Relaxed structures: MnSe

Films of MnSe with (10-10) faces were cut to different thicknesses. Each has the bulk's composition, and bare surfaces. The in-plane lattice was held at the bulk's, and all atoms relaxed.

The (10-10) surface of MnSe (P63mc), 3.6 Å film, spin-polarized, not the ground state, relaxed in HSE06 (VASP):
4
Lattice="4.2334 0 0 0 6.823 0 0 0 14.1957" pbc="T T F"
Se 2.117 4.372 6.247
Mn 0 3.235 6.936
Mn 2.117 6.647 7.26
Se 0 0.961 7.949

The (10-10) surface of MnSe (P63mc), 3.6 Å film, spin-polarized, not the ground state, relaxed in PBEsol (GPAW):
4
Lattice="4.142 0 0 0 6.6874 0 0 0 14.1957" pbc="T T F"
Se 2.071 4.29 6.231
Mn 0 3.166 6.935
Mn 2.071 6.51 7.261
Se 0 0.947 7.964

The (10-10) surface of MnSe (P63mc), 3.6 Å film, spin-polarized, not the ground state, relaxed in r2SCAN (VASP):
4
Lattice="4.1982 0 0 0 6.8104 0 0 0 14.1957" pbc="T T F"
Se 2.099 4.367 6.254
Mn 0 3.227 6.941
Mn 2.099 6.632 7.254
Se 0 0.962 7.941

The (10-10) surface of MnSe (P63mc), 7.2 Å film, spin-polarized, not the ground state, relaxed in HSE06 (VASP):
8
Lattice="4.2334 0 0 0 6.823 0 0 0 17.7827" pbc="T T F"
Se 2.117 4.234 6.252
Mn 2.117 6.537 7.097
Mn 0 3.528 7.461
Se 0 0.917 7.794
Se 0 4.329 9.989
Mn 0 0.116 10.321
Mn 2.117 3.125 10.686
Se 2.117 0.822 11.53

The (10-10) surface of MnSe (P63mc), 7.2 Å film, spin-polarized, not the ground state, relaxed in PBEsol (GPAW):
8
Lattice="4.142 0 0 0 6.6874 0 0 0 17.7827" pbc="T T F"
Se 2.071 4.144 6.294
Mn 2.071 6.343 7.297
Mn 0 3.49 7.513
Se 0 0.936 7.822
Se 0 4.279 9.96
Mn 0 0.146 10.27
Mn 2.071 2.999 10.486
Se 2.071 0.801 11.489

The (10-10) surface of MnSe (P63mc), 7.2 Å film, spin-polarized, not the ground state, relaxed in r2SCAN (VASP):
8
Lattice="4.1982 0 0 0 6.8104 0 0 0 17.7827" pbc="T T F"
Se 2.099 4.219 6.282
Mn 2.099 6.509 7.12
Mn 0 3.53 7.502
Se 0 0.928 7.779
Se 0 4.333 10.004
Mn 0 0.125 10.28
Mn 2.099 3.104 10.662
Se 2.099 0.814 11.501

The (10-10) surface of MnSe (P63mc), 10.8 Å film, spin-polarized, not the ground state, relaxed in HSE06 (VASP):
12
Lattice="4.2334 0 0 0 6.823 0 0 0 21.3696" pbc="T T F"
Se 2.117 4.162 6.242
Mn 2.117 6.488 6.994
Mn 0 3.497 7.492
Se 0 0.87 7.7
Se 0 4.316 9.995
Mn 0 0.078 10.179
Mn 2.117 3.49 11.191
Se 2.117 0.905 11.374
Se 2.117 4.281 13.67
Mn 2.117 0.086 13.877
Mn 0 3.076 14.375
Se 0 0.751 15.127

The (10-10) surface of MnSe (P63mc), 10.8 Å film, spin-polarized, not the ground state, relaxed in PBEsol (GPAW):
12
Lattice="4.142 0 0 0 6.6874 0 0 0 21.3696" pbc="T T F"
Se 2.071 4.068 6.32
Mn 2.071 6.284 7.263
Mn 0 3.434 7.563
Se 0 0.875 7.774
Se 0 4.259 9.993
Mn 0 0.106 10.193
Mn 2.071 3.449 11.177
Se 2.071 0.916 11.376
Se 2.071 4.219 13.596
Mn 2.071 0.09 13.806
Mn 0 2.941 14.107
Se 0 0.724 15.049

The (10-10) surface of MnSe (P63mc), 10.8 Å film, spin-polarized, not the ground state, relaxed in r2SCAN (VASP):
12
Lattice="4.1982 0 0 0 6.8104 0 0 0 21.3696" pbc="T T F"
Se 2.099 4.161 6.268
Mn 2.099 6.463 7.053
Mn 0 3.486 7.512
Se 0 0.879 7.723
Se 0 4.313 9.997
Mn 0 0.073 10.18
Mn 2.099 3.478 11.19
Se 2.099 0.908 11.373
Se 2.099 4.284 13.646
Mn 2.099 0.081 13.857
Mn 0 3.058 14.317
Se 0 0.756 15.102

The (10-10) surface of MnSe (P63mc), 14.3 Å film, spin-polarized, not the ground state, relaxed in HSE06 (VASP):
16
Lattice="4.2334 0 0 0 6.823 0 0 0 24.9566" pbc="T T F"
Se 2.117 4.128 6.225
Mn 2.117 6.455 6.966
Mn 0 3.474 7.48
Se 0 0.842 7.653
Se 0 4.288 9.982
Mn 0 0.041 10.122
Mn 2.117 3.485 11.206
Se 2.117 0.894 11.3
Se 2.117 4.305 13.657
Mn 2.117 0.074 13.751
Mn 0 3.453 14.835
Se 0 0.876 14.975
Se 0 4.254 17.304
Mn 0 0.062 17.476
Mn 2.117 3.044 17.991
Se 2.117 0.717 18.732

The (10-10) surface of MnSe (P63mc), 14.3 Å film, spin-polarized, not the ground state, relaxed in PBEsol (GPAW):
16
Lattice="4.142 0 0 0 6.6874 0 0 0 24.9566" pbc="T T F"
Se 2.071 4.026 6.325
Mn 2.071 6.262 7.215
Mn 0 3.411 7.581
Se 0 0.844 7.743
Se 0 4.218 10.012
Mn 0 0.064 10.156
Mn 2.071 3.425 11.222
Se 2.071 0.888 11.331
Se 2.071 4.232 13.626
Mn 2.071 0.081 13.735
Mn 0 3.408 14.801
Se 0 0.875 14.945
Se 0 4.188 17.214
Mn 0 0.067 17.376
Mn 2.071 2.918 17.741
Se 2.071 0.682 18.631

The (10-10) surface of MnSe (P63mc), 14.3 Å film, spin-polarized, not the ground state, relaxed in r2SCAN (VASP):
16
Lattice="4.1982 0 0 0 6.8104 0 0 0 24.9566" pbc="T T F"
Se 2.099 4.125 6.243
Mn 2.099 6.435 6.998
Mn 0 3.467 7.499
Se 0 0.851 7.671
Se 0 4.286 9.983
Mn 0 0.044 10.124
Mn 2.099 3.466 11.202
Se 2.099 0.89 11.313
Se 2.099 4.295 13.643
Mn 2.099 0.061 13.754
Mn 0 3.449 14.833
Se 0 0.881 14.974
Se 0 4.256 17.285
Mn 0 0.062 17.457
Mn 2.099 3.03 17.959
Se 2.099 0.72 18.714
